Relaxed structures: PtAuAg2

In PtAuAg2, every Au atom was replaced by Cu, Zn or Cd. Each began in the structure of PtAuAg2, and the atoms and the lattice relaxed within its symmetry.

PtAuAg2 (P4mm), relaxed in r2SCAN (our DFT code):
{"group": "P4mm", "cell": {"a": 2.845, "c": 8.252}, "sites": [["Ag", "1a", 0, 0, 0.4985], ["Ag", "1b", 0.5, 0.5, 0.2437], ["Au", "1b", 0.5, 0.5, 0.7538], ["Pt", "1a", 0, 0, 0.0002]]}

PtAuAg2 (P4mm), relaxed in PBEsol (our DFT code):
{"group": "P4mm", "cell": {"a": 2.82, "c": 8.157}, "sites": [["Ag", "1a", 0, 0, 0.4981], ["Ag", "1b", 0.5, 0.5, 0.2445], ["Au", "1b", 0.5, 0.5, 0.7532], ["Pt", "1a", 0, 0, 0.0004]]}

PtAuAg2 (P4mm), relaxed in r2SCAN+SOC (our DFT code):
{"group": "P4mm", "cell": {"a": 2.837, "c": 8.273}, "sites": [["Ag", "1a", 0, 0, 0.4989], ["Ag", "1b", 0.5, 0.5, 0.2437], ["Au", "1b", 0.5, 0.5, 0.7541], ["Pt", "1a", 0, 0, 0.9995]]}

PtAuAg2 (P4mm), relaxed in MS0 (VASP):
{"group": "P4mm", "cell": {"a": 2.807, "c": 8.218}, "sites": [["Ag", "1a", 0, 0, 0.4996], ["Ag", "1b", 0.5, 0.5, 0.2426], ["Au", "1b", 0.5, 0.5, 0.7552], ["Pt", "1a", 0, 0, 0.9988]]}

PtCuAg2 (P4mm), relaxed in PBEsol (our DFT code):
{"group": "P4mm", "cell": {"a": 2.812, "c": 7.517}, "sites": [["Ag", "1a", 0, 0, 0.5199], ["Ag", "1b", 0.5, 0.5, 0.2441], ["Cu", "1b", 0.5, 0.5, 0.7564], ["Pt", "1a", 0, 0, 0.9757]]}

PtCuAg2 (P4mm), relaxed in r2SCAN+SOC (our DFT code):
{"group": "P4mm", "cell": {"a": 2.832, "c": 7.597}, "sites": [["Ag", "1a", 0, 0, 0.5211], ["Ag", "1b", 0.5, 0.5, 0.2433], ["Cu", "1b", 0.5, 0.5, 0.7578], ["Pt", "1a", 0, 0, 0.9741]]}

PtZnAg2 (P4mm), relaxed in PBEsol (our DFT code):
{"group": "P4mm", "cell": {"a": 2.868, "c": 7.461}, "sites": [["Ag", "1a", 0, 0, 0.5153], ["Ag", "1b", 0.5, 0.5, 0.2433], ["Pt", "1a", 0, 0, 0.9761], ["Zn", "1b", 0.5, 0.5, 0.7615]]}

PtZnAg2 (P4mm), relaxed in r2SCAN+SOC (our DFT code):
{"group": "P4mm", "cell": {"a": 2.887, "c": 7.551}, "sites": [["Ag", "1a", 0, 0, 0.5158], ["Ag", "1b", 0.5, 0.5, 0.2424], ["Pt", "1a", 0, 0, 0.9741], ["Zn", "1b", 0.5, 0.5, 0.7639]]}

PtZnAg2 (P4mm), relaxed in MS0 (VASP):
{"group": "P4mm", "cell": {"a": 2.86, "c": 7.514}, "sites": [["Ag", "1a", 0, 0, 0.5154], ["Ag", "1b", 0.5, 0.5, 0.2414], ["Pt", "1a", 0, 0, 0.9758], ["Zn", "1b", 0.5, 0.5, 0.7637]]}

PtCdAg2 (P4mm), relaxed in PBEsol (our DFT code):
{"group": "P4mm", "cell": {"a": 2.917, "c": 7.856}, "sites": [["Ag", "1a", 0, 0, 0.4939], ["Ag", "1b", 0.5, 0.5, 0.2432], ["Cd", "1b", 0.5, 0.5, 0.7589], ["Pt", "1a", 0, 0, 0.0002]]}

PtCdAg2 (P4mm), relaxed in r2SCAN+SOC (our DFT code):
{"group": "P4mm", "cell": {"a": 2.945, "c": 7.937}, "sites": [["Ag", "1a", 0, 0, 0.4939], ["Ag", "1b", 0.5, 0.5, 0.2422], ["Cd", "1b", 0.5, 0.5, 0.7608], ["Pt", "1a", 0, 0, 0.9992]]}

PtCdAg2 (P4mm), relaxed in MS0 (VASP):
{"group": "P4mm", "cell": {"a": 2.9, "c": 8.013}, "sites": [["Ag", "1a", 0, 0, 0.4935], ["Ag", "1b", 0.5, 0.5, 0.2415], ["Cd", "1b", 0.5, 0.5, 0.7604], ["Pt", "1a", 0, 0, 0.0009]]}

PtZnAg2 (P4mm), held on the lattice of PtAuAg2, relaxed in r2SCAN (our DFT code):
{"group": "P4mm", "cell": {"a": 2.845, "c": 8.252}, "sites": [["Ag", "1a", 0, 0, 0.5138], ["Ag", "1b", 0.5, 0.5, 0.2376], ["Pt", "1a", 0, 0, 0.9752], ["Zn", "1b", 0.5, 0.5, 0.7695]]}

PtZnAg2 (P4mm), held on the lattice of PtAuAg2, relaxed in PBEsol (our DFT code):
{"group": "P4mm", "cell": {"a": 2.82, "c": 8.157}, "sites": [["Ag", "1a", 0, 0, 0.5129], ["Ag", "1b", 0.5, 0.5, 0.2391], ["Pt", "1a", 0, 0, 0.9779], ["Zn", "1b", 0.5, 0.5, 0.7663]]}

PtZnAg2 (P4mm), held on the lattice of PtAuAg2, relaxed in r2SCAN+SOC (our DFT code):
{"group": "P4mm", "cell": {"a": 2.837, "c": 8.273}, "sites": [["Ag", "1a", 0, 0, 0.5138], ["Ag", "1b", 0.5, 0.5, 0.2376], ["Pt", "1a", 0, 0, 0.9756], ["Zn", "1b", 0.5, 0.5, 0.7693]]}

PtZnAg2 (P4mm), held on the lattice of PtAuAg2, relaxed in MS0 (VASP):
{"group": "P4mm", "cell": {"a": 2.807, "c": 8.218}, "sites": [["Ag", "1a", 0, 0, 0.5139], ["Ag", "1b", 0.5, 0.5, 0.2376], ["Pt", "1a", 0, 0, 0.9776], ["Zn", "1b", 0.5, 0.5, 0.7671]]}
